Crystal record: Co2Pd2GeSi3 (Pm)

This crystal was built from Co2Ni2GeSi3 (Pm; itself made from NiSi by substitution) by replacing Ni by Pd.

How was it computed?
Structure relaxed by PBEsol in the program VASP. Relaxed separately: the machine-learned potential SevenNet-0.

Computing times, on virtual CPUs of a shared server
Method | k-points | One run
PBEsol (VASP) | 7×11×6 | 2.6 min on 2 CPUs
SevenNet-0 | n/a | under 1 s on 1 CPU
One run is the wall time to compute the 8-atom cell from scratch, at fixed geometry with those k-points, plus any analysis of its bands, orbitals and charges, which differs between methods.

The density of states is a broadened average over interpolated bands, and can be 20% or more from the value at the Fermi level itself. The properties listed below are for a state with no moment on Co.

What does the calculation predict?
Method | Formation energy (eV/atom) | Volume per atom (Å³) | Bulk modulus (GPa) | Density of states within 0.4 eV of E_F (states/eV per atom)
PBEsol | −0.583 | 13.21 | n/a | 0.31
SevenNet-0 | −0.549 | 13.65 | 168 | n/a

It has no band gap in PBEsol, and the states at the Fermi level are mainly Co d.

What is known of its stability?
At 0 K, SevenNet-0 finds no imaginary vibration in a supercell of 16 atoms.

Where are the atoms?
Monoclinic, Pm (No. 6), with a = 5.359 Å, b = 3.257 Å, c = 6.056 Å, β = 90.4°
Si 1b (0.815, 1/2, 0.402), 1a (0.181, 0, 0.548), 1b (0.307, 1/2, 0.107)
Co 1a (0.503, 0, 0.303), 1a (0.008, 0, 0.204)
Pd 1b (0.500, 1/2, 0.676), 1b (0.009, 1/2, 0.809)
Ge 1a (0.677, 0, 0.950)